Relaxed structures: Ge5Si9

Biaxial strain was applied to Ge5Si9 in the (10-10) plane. Positive strain is tensile. Indices refer to the conventional cell of the ordered crystal (R3m). On the cubic axes of the simpler crystal in which Si and Ge aren't told apart, (10-10) is of the type {211}. The atoms and the rest of the lattice relaxed, so that the only stress is the imposed one.

Ge5Si9 (R3m), -1% biaxial strain in the (10-10) plane, relaxed in PBEsol:
{"group": "Cm", "cell": {"a": 6.79, "b": 3.859, "c": 22.136, "beta": 95.66}, "sites": [["Ge", "2a", 0.0373, 0, 0.1098], ["Ge", "2a", 0.1065, 0.5, 0.8173], ["Ge", "2a", 0.1418, 0.5, 0.9276], ["Ge", "2a", 0.3226, 0, 0.9662], ["Ge", "2a", 0.4992, 0, 0.5], ["Si", "2a", 0.0722, 0, 0.2182], ["Si", "2a", 0.1791, 0, 0.536], ["Si", "2a", 0.2134, 0, 0.6419], ["Si", "2a", 0.2512, 0.5, 0.2518], ["Si", "2a", 0.2855, 0.5, 0.3581], ["Si", "2a", 0.3575, 0, 0.074], ["Si", "2a", 0.3924, 0.5, 0.6756], ["Si", "2a", 0.4267, 0.5, 0.7816], ["Si", "2a", 0.4645, 0, 0.3918]]}

Ge5Si9 (R3m), -0.5% biaxial strain in the (10-10) plane, relaxed in PBEsol:
{"group": "Cm", "cell": {"a": 6.771, "b": 3.879, "c": 22.25, "beta": 95.72}, "sites": [["Ge", "2a", 0.037, 0, 0.1099], ["Ge", "2a", 0.1062, 0.5, 0.8174], ["Ge", "2a", 0.1422, 0.5, 0.9276], ["Ge", "2a", 0.3224, 0, 0.9663], ["Ge", "2a", 0.4996, 0, 0.4999], ["Si", "2a", 0.0724, 0, 0.2181], ["Si", "2a", 0.1789, 0, 0.5361], ["Si", "2a", 0.2136, 0, 0.6418], ["Si", "2a", 0.2509, 0.5, 0.2519], ["Si", "2a", 0.2857, 0.5, 0.358], ["Si", "2a", 0.3577, 0, 0.0739], ["Si", "2a", 0.3922, 0.5, 0.6757], ["Si", "2a", 0.4269, 0.5, 0.7815], ["Si", "2a", 0.4642, 0, 0.3918]]}

Ge5Si9 (R3m), +0.5% biaxial strain in the (10-10) plane, relaxed in PBEsol:
{"group": "Cm", "cell": {"a": 6.736, "b": 3.918, "c": 22.478, "beta": 95.83}, "sites": [["Ge", "2a", 0.1781, 0.5, 0.0336], ["Ge", "2a", 0.3572, 0, 0.0725], ["Ge", "2a", 0.3945, 0, 0.1825], ["Ge", "2a", 0.4636, 0.5, 0.8899], ["Ge", "2a", 0.4997, 0, 0.5002], ["Si", "2a", 0.0363, 0.5, 0.608], ["Si", "2a", 0.0727, 0, 0.2187], ["Si", "2a", 0.1083, 0, 0.3241], ["Si", "2a", 0.1419, 0.5, 0.9262], ["Si", "2a", 0.2138, 0, 0.6421], ["Si", "2a", 0.2495, 0, 0.7479], ["Si", "2a", 0.2859, 0.5, 0.3584], ["Si", "2a", 0.3215, 0.5, 0.4638], ["Si", "2a", 0.4271, 0.5, 0.782]]}

Ge5Si9 (R3m), +1% biaxial strain in the (10-10) plane, relaxed in PBEsol:
{"group": "Cm", "cell": {"a": 6.719, "b": 3.937, "c": 22.592, "beta": 95.89}, "sites": [["Ge", "2a", 0.0006, 0.5, 0.4997], ["Ge", "2a", 0.0361, 0, 0.1102], ["Ge", "2a", 0.1052, 0.5, 0.8176], ["Ge", "2a", 0.1431, 0.5, 0.9274], ["Ge", "2a", 0.3216, 0, 0.9665], ["Si", "2a", 0.0731, 0, 0.2179], ["Si", "2a", 0.1783, 0, 0.5363], ["Si", "2a", 0.2144, 0, 0.6415], ["Si", "2a", 0.2502, 0.5, 0.2522], ["Si", "2a", 0.2864, 0.5, 0.3578], ["Si", "2a", 0.3583, 0, 0.0737], ["Si", "2a", 0.3915, 0.5, 0.6759], ["Si", "2a", 0.4275, 0.5, 0.7812], ["Si", "2a", 0.4635, 0, 0.3921]]}

Ge5Si9 (R3m), +1% biaxial strain in the (10-10) plane, other dimensions held, relaxed in PBEsol:
{"group": "Cm", "cell": {"a": 6.752, "b": 3.937, "c": 22.586, "beta": 95.72}, "sites": [["Ge", "2a", 0.0005, 0.5, 0.4998], ["Ge", "2a", 0.0362, 0, 0.1101], ["Ge", "2a", 0.1052, 0.5, 0.8175], ["Ge", "2a", 0.143, 0.5, 0.9275], ["Ge", "2a", 0.3217, 0, 0.9664], ["Si", "2a", 0.0731, 0, 0.218], ["Si", "2a", 0.1784, 0, 0.5363], ["Si", "2a", 0.2142, 0, 0.6416], ["Si", "2a", 0.2504, 0.5, 0.2522], ["Si", "2a", 0.2863, 0.5, 0.3578], ["Si", "2a", 0.3583, 0, 0.0737], ["Si", "2a", 0.3916, 0.5, 0.6759], ["Si", "2a", 0.4274, 0.5, 0.7812], ["Si", "2a", 0.4636, 0, 0.392]]}
